Relaxed structures: CaGeO3

One point defect at a time was put into CaGeO3: Ca vacancy; Ge vacancy. The perfect cell has 40 atoms. Its lattice was held, and the atoms relaxed.

A neutral Ca vacancy in CaGeO3 (R-3), 40-atom cell, spin-polarized, relaxed in r2SCAN (VASP):
{"group": "R3", "cell": {"a": 10.317, "c": 15.179}, "sites": [["Ca", "3a", 0, 0, 0.1367], ["Ca", "9b", 0.1661, 0.8271, 0.1954], ["Ca", "9b", 0.1845, 0.3758, 0.4711], ["Ge", "3a", 0, 0, 0.344], ["Ge", "3a", 0, 0, 0.6594], ["Ge", "9b", 0.1616, 0.8228, 0.9948], ["Ge", "9b", 0.1645, 0.3363, 0.6738], ["O", "9b", 0.0011, 0.8036, 0.0724], ["O", "9b", 0.0017, 0.2009, 0.9306], ["O", "9b", 0.014, 0.3109, 0.0707], ["O", "9b", 0.033, 0.1732, 0.5907], ["O", "9b", 0.0352, 0.6755, 0.5963], ["O", "9b", 0.0496, 0.8834, 0.7366], ["O", "9b", 0.1624, 0.0292, 0.2625], ["O", "9b", 0.1694, 0.1542, 0.4034]]}

A neutral Ca vacancy in CaGeO3 (R-3), 40-atom cell, spin-polarized, relaxed in PBEsol (Quantum ESPRESSO):
{"group": "R3", "cell": {"a": 10.319, "c": 15.079}, "sites": [["Ca", "3a", 0, 0, 0.1364], ["Ca", "9b", 0.1666, 0.8267, 0.1954], ["Ca", "9b", 0.1868, 0.381, 0.4714], ["Ge", "3a", 0, 0, 0.3443], ["Ge", "3a", 0, 0, 0.6571], ["Ge", "9b", 0.1628, 0.8254, 0.9939], ["Ge", "9b", 0.1641, 0.3394, 0.6736], ["O", "9b", 0.0011, 0.2001, 0.9304], ["O", "9b", 0.0013, 0.8042, 0.0735], ["O", "9b", 0.0154, 0.3128, 0.0732], ["O", "9b", 0.0327, 0.1714, 0.5893], ["O", "9b", 0.0349, 0.6756, 0.5957], ["O", "9b", 0.0534, 0.8867, 0.7368], ["O", "9b", 0.1609, 0.0271, 0.2621], ["O", "9b", 0.17, 0.156, 0.4038]]}

A neutral Ge vacancy in CaGeO3 (R-3), 40-atom cell, spin-polarized, relaxed in r2SCAN (VASP):
{"group": "R3", "cell": {"a": 10.317, "c": 15.179}, "sites": [["Ca", "3a", 0, 0, 0.1409], ["Ca", "3a", 0, 0, 0.8562], ["Ca", "9b", 0.1601, 0.8232, 0.1953], ["Ca", "9b", 0.1715, 0.3543, 0.4583], ["Ge", "3a", 0, 0, 0.3426], ["Ge", "9b", 0.1664, 0.8289, 0.9927], ["Ge", "9b", 0.1696, 0.3432, 0.677], ["O", "9b", 0.005, 0.8109, 0.0722], ["O", "9b", 0.0167, 0.3051, 0.0715], ["O", "9b", 0.0335, 0.6703, 0.5979], ["O", "9b", 0.0432, 0.2136, 0.5905], ["O", "9b", 0.0622, 0.8773, 0.7494], ["O", "9b", 0.1402, 0.4714, 0.5942], ["O", "9b", 0.1608, 0.0236, 0.2638], ["O", "9b", 0.1692, 0.1473, 0.4043]]}

A neutral Ge vacancy in CaGeO3 (R-3), 40-atom cell, spin-polarized, relaxed in PBEsol (Quantum ESPRESSO) (doubtful):
{"group": "R3", "cell": {"a": 10.319, "c": 15.079}, "sites": [["Ca", "3a", 0, 0, 0.1408], ["Ca", "3a", 0, 0, 0.8522], ["Ca", "9b", 0.1611, 0.8238, 0.1958], ["Ca", "9b", 0.1708, 0.3526, 0.4573], ["Ge", "3a", 0, 0, 0.3435], ["Ge", "9b", 0.1676, 0.8294, 0.993], ["Ge", "9b", 0.1706, 0.3414, 0.678], ["O", "9b", 0.0063, 0.8126, 0.0731], ["O", "9b", 0.0154, 0.3046, 0.0723], ["O", "9b", 0.0312, 0.669, 0.5981], ["O", "9b", 0.046, 0.2237, 0.5875], ["O", "9b", 0.0587, 0.8749, 0.7499], ["O", "9b", 0.1419, 0.4734, 0.5932], ["O", "9b", 0.1599, 0.0216, 0.2639], ["O", "9b", 0.1696, 0.1463, 0.4061]]}
